Relaxed structures from a DFT study of Cl on P's site in GaP (F-43m)

They can include metastable forms and reference structures, such as a clean host or a free molecule. Learned potentials proposed many of the starting structures, and made any amorphous part.

A periodic cell (ClGa27P26, charge +2), relaxed in r2SCAN:
54
Lattice="-8.178 0 8.178 0 8.178 8.178 -8.178 8.178 0" pbc="T T T"
Ga -2.725 5.452 2.742
Ga -0.184 2.922 2.911
Ga -5.279 8.014 2.894
P -4.091 4.081 4.085
P -6.837 6.8 4.101
P -9.55 9.515 4.103
Ga -10.903 5.458 5.45
Ga -2.724 2.742 5.452
Ga -5.433 5.452 5.45
Ga -0.015 5.453 5.454
Ga -8.164 8.19 5.477
Ga -2.723 8.157 5.452
Ga -5.455 10.899 5.48
P -6.848 4.104 6.797
P -9.543 6.821 6.809
P -4.091 6.815 6.821
P -12.25 9.515 6.801
P -6.809 9.542 6.824
P -9.533 12.258 6.821
Ga -5.27 2.915 7.994
Ga -0.16 8.022 8.01
Ga -8.172 5.488 8.178
Ga -2.721 5.453 8.161
Ga -10.877 8.19 8.187
Ga -5.453 8.181 8.18
Ga -8.172 10.902 8.182
Ga -2.753 10.901 8.18
Ga -5.46 13.608 8.186
P -9.554 4.105 9.504
P -12.251 6.799 9.515
P -6.813 6.823 9.54
Cl -14.983 9.469 9.54
P -9.53 9.541 9.544
P -4.094 9.542 9.537
P -6.811 12.258 9.541
P -12.248 12.281 9.573
P -9.549 14.981 9.565
Ga -5.454 5.486 10.898
Ga -8.173 8.181 10.901
Ga -2.749 8.19 10.893
Ga -10.873 10.9 10.897
Ga -5.453 10.901 10.9
Ga -8.167 13.608 10.892
P -9.533 6.815 12.262
P -6.815 9.542 12.258
P -12.248 9.572 12.282
P -14.956 12.283 12.284
P -9.54 12.275 12.265
P -12.261 14.999 12.269
Ga -5.459 8.19 13.603
Ga -8.172 10.902 13.597
P -9.553 9.574 14.975
P -12.265 12.274 14.991
P -14.964 14.978 14.979

A periodic cell (ClGa27P26), relaxed in r2SCAN:
54
Lattice="-8.178 0 8.178 0 8.178 8.178 -8.178 8.178 0" pbc="T T T"
Ga -5.455 2.733 2.734
Ga -2.693 5.407 2.738
Ga -2.722 0.057 2.767
Ga -5.266 7.977 2.869
P -4.104 4.093 4.104
P -6.848 6.825 4.101
P -9.526 9.615 4.07
Ga -0.019 5.413 5.428
Ga -8.222 8.236 5.442
Ga -10.897 10.901 5.445
Ga -10.919 5.471 5.465
Ga -5.459 5.468 5.456
Ga -2.733 8.18 5.453
P -6.851 4.116 6.816
P -9.543 6.831 6.811
P -4.105 6.834 6.828
P -12.25 9.533 6.799
P -6.825 9.559 6.816
P -9.561 12.273 6.833
Ga -5.295 2.895 8.017
Ga -0.146 7.979 7.993
Ga -10.896 2.771 8.221
Ga -8.221 5.467 8.214
Ga -2.738 5.469 8.186
Ga -10.902 8.178 8.184
Ga -5.47 8.206 8.189
Ga -8.19 10.913 8.18
Ga -5.451 13.616 8.176
Cl -14.534 8.996 9.056
P -12.206 6.74 9.539
P -6.822 6.827 9.546
P -9.548 9.543 9.549
P -4.092 9.556 9.547
P -6.818 12.266 9.544
P -9.514 4.078 9.587
P -12.276 12.293 9.577
P -9.558 15.003 9.574
Ga -16.193 10.774 10.767
Ga -5.491 5.472 10.947
Ga -8.186 8.181 10.911
Ga -10.9 10.908 10.901
Ga -8.176 13.623 10.898
P -9.549 6.817 12.274
P -6.823 9.544 12.274
P -12.278 9.567 12.273
P -15.038 12.273 12.253
P -9.55 12.278 12.275
P -12.265 15.012 12.273
Ga -5.464 8.18 13.631
Ga -8.18 10.906 13.624
Ga -13.674 10.953 13.621
P -14.994 14.921 14.938
P -9.553 9.565 14.999
P -12.264 12.259 14.992

A periodic cell (ClGa27P26, charge -2), relaxed in r2SCAN:
54
Lattice="-8.178 0 8.178 0 8.178 8.178 -8.178 8.178 0" pbc="T T T"
Ga -0.211 0.413 0.399
Ga -7.934 10.154 2.493
Ga -5.842 8.585 2.925
P -4.057 4.107 4.042
P -6.868 6.783 4.138
P -9.524 9.439 4.066
Ga -2.571 2.763 5.291
Ga -5.442 5.465 5.41
Ga -8.24 8.109 5.518
P -12.055 9.55 6.605
P -6.815 4.108 6.787
P -4.089 6.812 6.81
P -6.831 9.528 6.813
P -9.495 12.281 6.778
P -9.568 6.751 6.893
Ga -5.082 2.973 7.81
Ga -10.914 2.793 8.198
Ga -13.668 5.584 8.209
Ga -10.958 8.151 8.224
Ga -5.463 8.177 8.185
Ga -8.177 10.909 8.182
Ga -10.867 13.642 8.157
Ga -8.215 5.369 8.256
Cl -14.056 9.192 8.59
P -6.819 6.784 9.546
P -9.544 9.531 9.544
P -12.23 12.284 9.542
P -9.447 3.937 9.639
P -4.092 9.53 9.555
P -6.828 12.292 9.551
P -9.6 14.962 9.588
P -12.354 6.904 9.67
Ga -10.881 5.456 10.801
Ga -8.19 8.157 10.915
Ga -10.91 10.875 10.929
Ga -5.461 10.91 10.902
Ga -13.701 13.55 10.936
Ga -8.215 13.62 10.936
Ga -10.981 16.289 10.962
P -15.082 12.119 12.169
P -9.537 6.776 12.262
P -6.82 9.531 12.272
P -12.258 9.566 12.339
P -9.568 12.258 12.3
P -12.346 14.93 12.298
Ga -10.885 8.169 13.609
Ga -8.199 10.875 13.644
Ga -13.649 10.97 13.637
Ga -16.257 13.631 13.604
Ga -10.953 13.614 13.679
Ga -13.677 16.332 13.685
P -9.614 9.564 14.988
P -12.336 12.305 15.062
P -15.125 15.082 15.076

A periodic cell (ClGa27P26, charge -4), relaxed in r2SCAN:
54
Lattice="-8.178 0 8.178 0 8.178 8.178 -8.178 8.178 0" pbc="T T T"
Ga -5.971 8.353 2.397
Ga -8.252 10.36 2.677
P -4.083 4.108 4.072
P -6.909 6.848 4.059
P -9.736 9.47 4.266
Ga -5.445 5.604 5.318
Ga -2.808 2.741 5.544
Ga -8.266 8.101 5.502
P -6.771 4.194 6.618
P -4.029 6.895 6.742
P -12.291 9.458 6.847
P -6.844 9.5 6.805
P -9.516 12.302 6.804
P -9.569 6.693 6.873
Ga -4.982 3.198 7.739
Ga -8.169 5.295 8.213
Ga -2.536 5.674 8.153
Ga -10.942 8.066 8.24
Ga -5.444 8.146 8.16
Ga -8.192 10.892 8.177
Ga -16.021 8.547 8.856
Cl -14.563 10.963 9.381
P -6.804 6.734 9.524
P -9.543 9.48 9.539
P -12.01 12.448 9.477
P -9.513 3.961 9.617
P -12.339 6.788 9.589
P -4.087 9.502 9.558
P -6.837 12.264 9.555
P -9.475 15.089 9.643
Ga -10.867 5.444 10.828
Ga -8.18 8.094 10.911
Ga -10.986 10.814 10.895
Ga -5.459 10.888 10.907
Ga -13.671 13.468 10.888
Ga -8.256 13.586 10.966
Ga -10.98 16.265 10.989
P -12.462 9.394 12.072
P -15.113 12.128 12.207
P -9.559 6.793 12.289
P -6.808 9.482 12.274
P -9.578 12.14 12.305
P -12.338 14.871 12.302
Ga -13.659 10.835 13.514
Ga -10.869 8.413 13.569
Ga -16.253 13.623 13.602
Ga -8.19 10.79 13.712
Ga -10.952 13.512 13.671
Ga -13.701 16.236 13.68
P -12.3 12.111 15.004
P -15.068 15.005 15.081
P -9.354 9.374 15.18
Ga -10.809 10.822 16.341
Ga -13.616 13.621 16.305

A periodic cell (ClGa27P26, charge -4, atomic moments summing to 1 μB), relaxed in r2SCAN:
54
Lattice="-8.178 0 8.178 0 8.178 8.178 -8.178 8.178 0" pbc="T T T"
Ga -8.246 8.474 0.413
Ga -7.81 10.131 2.342
Ga -5.463 2.734 2.747
Ga -5.868 8.494 2.779
P -9.437 9.439 3.974
P -4.062 4.111 4.064
P -6.853 6.761 4.156
Ga -2.515 2.729 5.233
Ga -8.212 2.707 5.527
Ga -5.477 5.431 5.466
Ga -8.245 8.096 5.494
Ga -13.651 8.151 5.518
P -11.962 9.456 6.504
P -6.861 4.115 6.837
P -4.109 6.817 6.831
P -6.852 9.52 6.822
P -9.522 12.285 6.784
P -9.57 6.748 6.904
Ga -4.822 3.169 7.559
Ga -10.891 2.776 8.228
Ga -13.67 5.567 8.218
Ga -10.969 8.153 8.198
Ga -5.484 8.171 8.206
Ga -8.199 10.912 8.184
Ga -10.938 13.593 8.192
Ga -8.245 5.356 8.268
Cl -13.98 9.485 8.485
P -6.844 6.783 9.578
P -9.573 9.538 9.558
P -4.102 9.519 9.577
P -12.295 12.291 9.598
P -6.842 12.288 9.567
P -9.626 14.926 9.571
P -9.463 3.955 9.682
P -12.391 6.941 9.652
Ga -10.922 5.48 10.794
Ga -8.217 8.162 10.943
Ga -10.972 10.888 10.944
Ga -13.715 13.539 10.988
Ga -8.239 13.626 10.96
Ga -10.954 16.27 10.965
P -15.126 12.145 12.204
P -9.573 6.79 12.298
P -12.322 9.525 12.309
P -6.831 9.535 12.303
P -9.58 12.23 12.314
P -12.351 14.928 12.306
Ga -10.917 8.215 13.642
Ga -13.674 10.957 13.62
Ga -16.256 13.656 13.648
Ga -10.957 13.607 13.689
P -9.583 9.522 15.053
P -12.337 12.275 15.072
P -15.104 15.112 15.114

A periodic cell (ClGa27P26, charge -3, atomic moments summing to 0.5 μB), relaxed in r2SCAN:
54
Lattice="-8.178 0 8.178 0 8.178 8.178 -8.178 8.178 0" pbc="T T T"
Ga -0.134 0.301 0.41
Ga -7.844 10.112 2.378
Ga -5.455 2.734 2.726
Ga -5.864 8.493 2.84
P -4.053 4.118 4.037
P -9.459 9.436 4
P -6.868 6.759 4.166
Ga -2.514 2.761 5.229
Ga -5.444 5.459 5.424
Ga -8.244 8.106 5.508
Ga -13.666 8.163 5.514
P -12.01 9.574 6.557
P -6.817 4.111 6.794
P -4.087 6.823 6.81
P -6.835 9.527 6.807
P -9.496 12.289 6.772
P -9.572 6.747 6.897
Ga -5.017 3.025 7.744
Ga -10.882 2.79 8.214
Ga -13.669 5.579 8.213
Ga -10.967 8.164 8.213
Ga -5.462 8.184 8.185
Ga -8.181 10.911 8.177
Ga -10.888 13.623 8.162
Ga -8.219 5.359 8.27
Cl -14.031 9.32 8.515
P -6.817 6.785 9.549
P -9.548 9.533 9.549
P -12.243 12.277 9.547
P -4.084 9.528 9.56
P -6.833 12.291 9.556
P -9.632 14.926 9.587
P -9.44 3.949 9.669
P -12.384 6.937 9.662
Ga -10.903 5.482 10.774
Ga -8.192 8.154 10.921
Ga -10.937 10.858 10.938
Ga -13.712 13.541 10.951
Ga -8.227 13.619 10.95
Ga -10.965 16.283 10.965
P -15.11 12.133 12.169
P -9.544 6.782 12.266
P -12.3 9.529 12.313
P -6.819 9.535 12.28
P -9.575 12.234 12.31
P -12.342 14.927 12.304
Ga -10.882 8.199 13.61
Ga -13.66 10.968 13.608
Ga -16.238 13.651 13.619
Ga -8.202 10.861 13.676
Ga -10.956 13.599 13.688
P -9.585 9.53 15.032
P -12.338 12.283 15.069
P -15.117 15.102 15.097

A periodic cell (ClGa27P26, charge -1, atomic moments summing to 0.5 μB), relaxed in r2SCAN:
54
Lattice="-8.178 0 8.178 0 8.178 8.178 -8.178 8.178 0" pbc="T T T"
Ga -5.449 5.513 0.063
Ga -5.443 2.728 2.74
Ga -7.78 10.434 2.704
Ga -8.149 5.447 2.774
Ga -10.883 8.189 2.772
Ga -5.849 8.558 2.864
P -4.073 4.107 4.067
P -9.474 9.494 4.115
P -6.86 6.819 4.164
Ga -0.014 5.35 5.339
Ga -2.638 2.735 5.351
Ga -5.437 5.484 5.417
Ga -10.907 5.448 5.514
Ga -8.229 8.127 5.56
P -12.149 9.541 6.688
P -6.838 4.148 6.775
P -4.081 6.815 6.827
P -6.808 9.536 6.847
P -9.533 12.255 6.806
P -9.576 6.775 6.933
Ga -5.201 2.956 7.859
Ga -0.201 7.96 7.894
Ga -10.976 8.174 8.249
Ga -5.442 8.182 8.202
Ga -8.178 10.903 8.189
Ga -10.883 13.634 8.178
Ga -10.841 2.761 8.272
Ga -8.202 5.394 8.276
Cl -14.612 9.194 8.417
P -6.8 6.803 9.564
P -9.543 9.538 9.559
P -4.069 9.531 9.572
P -12.241 12.255 9.557
P -6.819 12.265 9.563
P -9.519 14.985 9.57
P -9.391 3.949 9.692
P -12.433 6.973 9.659
Ga -10.937 5.477 10.793
Ga -8.185 8.162 10.916
Ga -10.899 10.873 10.948
Ga -13.64 13.603 10.932
P -9.563 6.792 12.245
P -14.965 12.182 12.244
P -6.816 9.533 12.272
P -12.277 9.572 12.325
P -9.549 12.275 12.287
P -12.248 14.963 12.277
Ga -10.924 8.169 13.595
Ga -8.174 10.897 13.626
Ga -13.632 16.34 13.62
Ga -13.591 10.956 13.709
P -15.014 14.856 14.867
P -9.594 9.561 14.96
P -12.24 12.29 15.099

A periodic cell (ClGa27P26, charge +1, atomic moments summing to 0.5 μB), relaxed in r2SCAN:
54
Lattice="-8.178 0 8.178 0 8.178 8.178 -8.178 8.178 0" pbc="T T T"
Ga -2.716 5.441 2.727
Ga -0.136 2.852 2.861
Ga -5.289 8.004 2.864
P -4.082 4.077 4.079
P -6.826 6.793 4.095
P -9.544 9.53 4.091
Ga -5.433 5.441 5.445
Ga -0.002 5.442 5.444
Ga -2.716 8.159 5.441
Ga -10.896 10.902 5.445
Ga -8.172 8.184 5.455
Ga -5.456 10.901 5.455
P -6.823 4.093 6.796
P -9.535 6.812 6.803
P -4.081 6.809 6.808
P -12.25 9.528 6.795
P -6.805 9.533 6.809
P -9.531 12.256 6.81
Ga -5.301 2.85 8.027
Ga -0.14 8.007 8.015
Ga -2.719 5.443 8.161
Ga -8.17 5.462 8.171
Ga -10.885 8.184 8.166
Ga -5.446 8.173 8.17
Ga -8.171 10.897 8.168
Ga -2.733 10.902 8.177
Ga -5.45 13.607 8.171
P -9.543 4.094 9.517
P -12.241 6.789 9.508
P -6.808 6.812 9.532
Cl -14.966 9.39 9.532
P -9.529 9.533 9.532
P -4.084 9.534 9.53
P -12.25 12.271 9.545
P -6.806 12.253 9.531
P -9.545 14.974 9.551
Ga -5.45 5.461 10.892
Ga -8.171 8.173 10.894
Ga -2.73 8.186 10.895
Ga -10.881 10.899 10.884
Ga -5.444 10.898 10.895
Ga -8.164 13.607 10.887
P -9.53 6.806 12.256
P -6.808 9.534 12.252
P -12.249 9.556 12.267
P -14.975 12.272 12.269
P -9.535 12.264 12.257
P -12.258 14.991 12.257
Ga -5.445 8.185 13.607
Ga -8.161 10.901 13.603
Ga -10.899 13.631 13.619
P -9.542 9.559 14.973
P -12.258 12.262 14.98
P -14.964 14.971 14.968

A periodic cell (ClGa27P26), relaxed in r2SCAN:
54
Lattice="-8.178 0 8.178 0 8.178 8.178 -8.178 8.178 0" pbc="T T T"
Ga -2.67 0.071 2.723
Ga -2.696 5.378 2.722
Ga -5.248 7.834 2.926
P -9.385 9.668 3.899
P -4.088 4.046 4.088
P -6.845 6.716 4.154
Ga -0.038 5.376 5.382
Ga -10.924 5.495 5.432
Ga -2.749 8.153 5.428
Ga -8.211 8.25 5.363
Ga -10.921 10.822 5.431
Ga -5.458 0.07 5.505
Ga -5.454 5.38 5.478
P -6.888 4.132 6.812
P -4.113 6.797 6.801
P -9.6 6.929 6.754
P -6.827 9.542 6.782
P -9.575 12.22 6.778
P -12.454 9.668 6.967
Ga -0.247 7.824 7.929
Ga -2.79 5.378 8.139
Ga -8.257 5.559 8.1
Ga -10.992 8.248 8.144
Ga -5.468 8.191 8.161
Ga -8.204 10.887 8.151
Ga -5.472 13.59 8.157
Ga -5.852 2.928 8.542
P -9.538 4.128 9.47
P -12.198 6.71 9.51
P -6.833 6.834 9.52
Cl -14.994 8.567 9.493
P -9.575 9.542 9.527
P -4.089 9.542 9.521
P -6.832 12.234 9.522
P -9.644 14.889 9.534
P -12.304 12.314 9.573
Ga -7.792 2.932 10.485
Ga -5.412 5.564 10.942
Ga -8.196 8.19 10.884
Ga -10.933 10.917 10.871
Ga -5.461 10.89 10.894
Ga -8.195 13.591 10.882
P -9.555 6.797 12.241
P -12.298 9.53 12.234
P -14.957 12.313 12.227
P -6.836 9.542 12.263
P -9.581 12.259 12.267
P -12.243 15.11 12.29
Ga -13.661 10.917 13.601
Ga -8.186 10.914 13.617
P -15.001 14.885 14.884
P -9.551 9.525 14.979
P -12.262 12.256 14.953
Ga -10.911 10.911 16.348

A periodic cell (ClGa27P26), relaxed in r2SCAN:
54
Lattice="-8.178 0 8.178 0 8.178 8.178 -8.178 8.178 0" pbc="T T T"
Ga -2.7 2.695 0.019
Ga -2.71 5.444 2.754
Ga -0.208 2.924 3.087
Ga -5.233 7.935 3.06
P -4.068 4.061 4.107
P -6.807 6.682 4.185
P -9.604 9.491 4.195
Ga -5.412 5.383 5.525
Ga -8.151 8.142 5.49
Ga -2.656 8.13 5.547
Ga -10.92 10.896 5.518
Ga -5.428 10.869 5.514
Ga -8.17 13.653 5.533
P -6.853 4.063 6.774
P -9.544 6.767 6.823
P -12.25 9.463 6.752
P -4.05 6.76 6.868
P -6.793 9.501 6.853
P -9.534 12.253 6.861
Ga -7.633 0.482 7.923
Ga -5.766 2.357 7.954
Ga -8.152 5.431 8.176
Ga -5.417 8.141 8.202
Ga -10.889 8.17 8.164
Ga -8.162 10.883 8.195
Ga -5.442 13.611 8.179
Ga -10.888 13.583 8.278
P -12.436 12.044 9.417
P -9.386 15.089 9.409
P -12.257 6.807 9.549
P -9.536 9.511 9.543
P -6.797 12.254 9.544
P -9.515 4.068 9.567
P -6.799 6.778 9.55
P -4.05 9.509 9.557
Cl -15.17 9.338 10.463
Ga -10.961 10.886 10.841
Ga -13.605 13.526 10.833
Ga -8.199 13.666 10.831
Ga -10.804 16.292 10.833
Ga -8.159 8.161 10.905
Ga -5.43 10.886 10.898
P -9.569 12.265 12.165
P -12.211 14.913 12.152
P -9.511 6.798 12.294
P -6.793 9.523 12.256
P -12.174 9.523 12.369
P -14.945 12.306 12.371
Ga -8.221 10.941 13.538
Ga -13.542 16.274 13.512
Ga -10.887 13.6 13.59
P -9.497 9.576 14.984
P -12.223 12.256 15.015
P -14.898 14.992 14.952

A periodic cell (ClGa27P26, charge -1, atomic moments summing to 0.6 μB), relaxed in r2SCAN:
54
Lattice="-8.178 0 8.178 0 8.178 8.178 -8.178 8.178 0" pbc="T T T"
Ga -2.67 2.635 0.043
Ga -7.778 8.107 0.45
Ga -5.892 8.163 2.342
Ga -5.473 2.713 2.759
Ga -2.828 5.553 2.769
Ga -0.27 3.046 3.016
P -4.118 4.101 4.114
P -6.886 6.803 4.078
P -9.572 9.524 4.144
Ga -5.459 5.555 5.404
Ga -5.446 10.807 5.435
Ga -2.751 2.742 5.485
Ga -0.022 5.524 5.542
Ga -8.183 8.139 5.491
Ga -8.191 2.636 5.564
P -6.819 4.19 6.728
P -9.569 6.786 6.841
P -4.08 6.846 6.833
P -12.27 9.523 6.842
P -6.841 9.516 6.854
P -9.554 12.272 6.855
Ga -5.218 3.048 7.964
Ga -8.191 5.437 8.216
Ga -2.687 5.525 8.21
Ga -10.918 8.139 8.227
Ga -5.464 8.158 8.209
Ga -8.198 10.893 8.217
Ga -5.411 13.541 8.165
Cl -7.022 2.546 9.387
P -12.333 6.808 9.526
P -9.679 4.189 9.589
P -6.831 6.793 9.579
P -9.559 9.514 9.575
P -4.103 9.509 9.591
P -6.833 12.248 9.578
P -12.191 12.327 9.594
P -9.529 14.959 9.632
Ga -8.2 8.158 10.949
Ga -13.653 13.618 10.939
Ga -10.922 16.314 10.935
Ga -10.978 10.811 10.967
Ga -8.247 13.541 10.998
P -12.442 9.403 12.145
P -9.58 6.845 12.327
P -6.819 9.511 12.309
P -9.579 12.143 12.347
P -12.27 14.957 12.318
P -14.997 12.321 12.4
Ga -10.904 8.315 13.683
Ga -10.92 13.558 13.671
Ga -13.652 16.313 13.666
P -12.244 12.142 15.009
P -14.954 14.955 15.058
P -9.375 9.402 15.216

A periodic cell (ClGa64P63, charge +2), relaxed in r2SCAN:
128
Lattice="-10.904 0 10.904 0 10.904 10.904 -10.904 10.904 0" pbc="T T T"
Ga -5.457 5.452 0.003
Ga -5.463 2.733 2.729
Ga -8.174 5.445 2.729
Ga -2.75 5.477 2.74
Ga -5.436 8.164 2.741
Ga -0.198 2.928 2.922
Ga -8.01 10.738 2.893
P -4.093 4.089 4.089
P -6.816 6.814 4.088
P -9.566 9.527 4.106
P -12.286 12.242 4.108
Ga -5.455 0.006 5.448
Ga -8.175 2.733 5.44
Ga -10.9 5.452 5.447
Ga -2.747 2.741 5.473
Ga -5.449 5.458 5.454
Ga -0.013 5.477 5.475
Ga -13.63 8.182 5.452
Ga -8.163 8.164 5.468
Ga -2.728 8.177 5.455
Ga -10.896 10.914 5.488
Ga -5.435 10.889 5.468
Ga -8.183 13.627 5.488
P -6.815 4.089 6.811
P -9.548 6.82 6.812
P -4.088 6.816 6.816
P -12.268 9.542 6.818
P -6.815 9.542 6.819
P -14.993 12.262 6.816
P -9.539 12.269 6.834
P -12.266 14.993 6.819
Ga -5.431 2.741 8.158
Ga -13.632 5.458 8.176
Ga -8.164 5.476 8.154
Ga -2.727 5.458 8.176
Ga -16.356 8.182 8.177
Ga -10.9 8.185 8.181
Ga -5.448 8.177 8.175
Ga -0.014 8.163 8.161
Ga -13.626 10.91 8.182
Ga -8.172 10.901 8.189
Ga -2.744 10.889 8.16
Ga -10.907 13.637 8.19
Ga -5.455 13.629 8.18
Ga -8.181 16.355 8.182
P -9.571 4.112 9.52
P -12.27 6.821 9.538
P -6.816 6.82 9.542
P -14.99 9.542 9.538
P -9.543 9.545 9.542
P -4.091 9.542 9.543
P -17.7 12.241 9.521
P -12.266 12.267 9.542
P -6.815 12.271 9.541
P -14.988 14.993 9.541
P -9.538 14.995 9.543
P -12.265 17.718 9.543
Ga -7.983 2.925 10.708
Ga -0.169 10.739 10.733
Ga -10.897 5.494 10.91
Ga -5.43 5.475 10.89
Ga -13.627 8.185 10.907
Ga -8.172 8.194 10.899
Ga -2.742 8.163 10.89
Ga -16.32 10.913 10.912
Ga -10.901 10.911 10.907
Ga -5.463 10.902 10.898
Ga -13.618 13.637 10.9
Ga -8.18 13.631 10.906
Ga -2.763 13.628 10.908
Ga -10.907 16.349 10.9
Ga -8.183 19.051 10.908
P -12.288 4.113 12.236
P -17.702 9.526 12.241
P -14.996 6.82 12.259
P -9.541 6.84 12.266
P -12.266 9.545 12.264
P -6.815 9.544 12.27
Cl -20.439 12.223 12.262
P -14.974 12.269 12.268
P -9.54 12.271 12.268
P -4.107 12.27 12.265
P -17.7 15.015 12.297
P -12.265 14.995 12.269
P -6.816 14.995 12.265
P -14.99 17.722 12.275
P -9.54 17.706 12.267
P -12.282 20.431 12.292
Ga -8.186 5.494 13.622
Ga -10.909 8.194 13.635
Ga -5.454 8.184 13.627
Ga -13.619 10.901 13.635
Ga -8.179 10.91 13.628
Ga -2.761 10.914 13.621
Ga -16.32 13.627 13.625
Ga -10.902 13.631 13.628
Ga -13.626 16.355 13.627
Ga -10.899 19.051 13.625
P -12.266 6.819 14.992
P -14.989 9.542 14.992
P -9.538 9.545 14.992
P -17.703 12.298 15.009
P -12.267 12.272 14.992
P -6.814 12.268 14.993
P -20.415 15.015 15.013
P -14.99 15 14.997
P -9.543 14.995 14.991
P -17.716 17.724 14.995
P -12.27 17.719 14.996
P -14.995 20.446 14.994
Ga -10.909 10.901 16.344
Ga -8.181 8.184 16.352
Ga -13.628 13.629 16.352
Ga -16.354 16.362 16.357
P -12.265 9.542 17.716
P -14.993 12.275 17.718
P -9.543 12.27 17.7
P -17.714 14.999 17.721
P -12.272 15.001 17.715
P -20.436 17.723 17.722
P -14.993 17.725 17.718
P -17.716 20.446 17.716
Ga -8.186 10.913 19.045
Ga -10.9 13.629 19.043
P -12.285 12.3 20.426
P -14.996 15.001 20.44
P -17.716 17.719 20.441
P -20.419 20.431 20.427

A periodic cell (ClGa64P63), relaxed in r2SCAN:
128
Lattice="-10.904 0 10.904 0 10.904 10.904 -10.904 10.904 0" pbc="T T T"
Ga -2.719 2.727 0.014
Ga -2.711 5.433 2.728
Ga -5.392 8.089 2.745
Ga -13.566 10.952 2.729
Ga -7.956 10.546 2.949
P -12.068 12.363 3.889
P -4.065 4.058 4.083
P -6.795 6.761 4.109
P -9.551 9.419 4.177
Ga -0.004 5.432 5.436
Ga -13.628 8.185 5.449
Ga -10.909 10.952 5.388
Ga -13.546 13.576 5.367
Ga -8.193 13.633 5.443
Ga -5.434 5.391 5.471
Ga -8.159 8.09 5.511
Ga -2.729 8.159 5.452
Ga -16.344 10.91 5.465
Ga -5.449 10.884 5.455
P -6.822 4.059 6.839
P -9.555 6.779 6.845
P -4.09 6.79 6.815
P -6.815 9.522 6.819
P -12.266 9.581 6.775
P -14.994 12.287 6.814
P -9.537 12.259 6.803
P -12.263 14.962 6.79
Ga -10.91 8.219 8.143
Ga -10.924 18.991 8.116
Ga -10.891 2.728 8.185
Ga -8.177 5.434 8.192
Ga -13.632 5.463 8.176
Ga -16.36 8.185 8.18
Ga -5.452 8.16 8.176
Ga -13.644 10.91 8.165
Ga -8.178 10.901 8.174
Ga -2.732 10.883 8.172
Ga -19.081 10.951 8.242
Ga -10.905 13.617 8.169
Ga -5.45 13.625 8.175
Ga -13.65 16.295 8.158
Ga -8.174 16.333 8.168
Ga -16.44 13.577 8.261
P -9.589 4.142 9.538
P -6.819 6.809 9.544
P -12.307 6.894 9.501
P -9.541 9.543 9.537
P -4.094 9.521 9.54
P -15.034 9.581 9.543
P -12.271 12.259 9.537
P -6.81 12.261 9.536
P -15.018 14.962 9.546
P -9.54 14.975 9.534
P -12.289 17.665 9.519
P -17.918 12.362 9.739
Ga -0.227 10.54 10.678
Ga -10.96 5.537 10.848
Ga -5.468 5.433 10.901
Ga -13.666 8.219 10.898
Ga -8.181 8.178 10.906
Ga -10.907 10.903 10.901
Ga -5.449 10.9 10.903
Ga -16.421 10.951 10.901
Ga -13.639 13.617 10.904
Ga -8.177 13.62 10.902
Ga -10.915 16.326 10.893
Ga -5.444 16.334 10.898
Ga -13.691 18.993 10.884
Ga -8.183 19.024 10.908
Ga -8.571 2.943 11.296
P -12.269 4.141 12.22
P -14.962 6.778 12.253
P -9.542 6.819 12.267
P -17.631 9.417 12.259
P -12.272 9.543 12.268
P -6.811 9.543 12.266
Cl -20.441 11.284 12.257
P -15.005 12.258 12.271
P -9.542 12.261 12.267
P -4.078 12.258 12.263
P -17.718 15.047 12.313
P -12.275 14.974 12.269
P -6.808 14.975 12.265
P -15.025 17.682 12.279
P -9.542 17.67 12.267
P -12.355 20.321 12.277
Ga -10.502 2.946 13.228
Ga -10.903 8.178 13.628
Ga -5.417 8.219 13.635
Ga -13.634 10.9 13.631
Ga -8.177 10.903 13.632
Ga -16.365 13.632 13.615
Ga -10.906 13.62 13.632
Ga -5.444 13.617 13.63
Ga -13.64 16.333 13.635
Ga -8.169 16.326 13.64
Ga -10.9 19.024 13.626
Ga -19.027 16.442 13.685
P -12.265 6.809 14.989
P -14.99 9.521 14.993
P -9.542 9.543 14.997
P -17.732 12.252 14.98
P -12.273 12.261 14.998
P -6.812 12.259 14.996
P -20.399 15.048 14.994
P -15.008 14.978 15.003
P -9.544 14.974 15
P -12.278 17.693 15.003
P -17.679 17.799 15.033
P -14.953 20.486 14.99
Ga -8.174 8.218 16.39
Ga -10.906 10.9 16.359
Ga -13.633 13.625 16.358
Ga -8.179 13.617 16.364
Ga -10.91 16.334 16.364
Ga -16.355 16.366 16.358
P -12.269 9.521 17.714
P -14.994 12.253 17.718
P -9.546 12.258 17.73
P -17.71 14.978 17.705
P -12.278 14.979 17.733
P -20.433 17.68 17.687
P -14.994 17.728 17.719
P -17.723 20.485 17.76
P -14.979 14.979 20.435
P -17.71 17.692 20.434
P -20.438 20.319 20.356
P -12.257 12.25 20.456
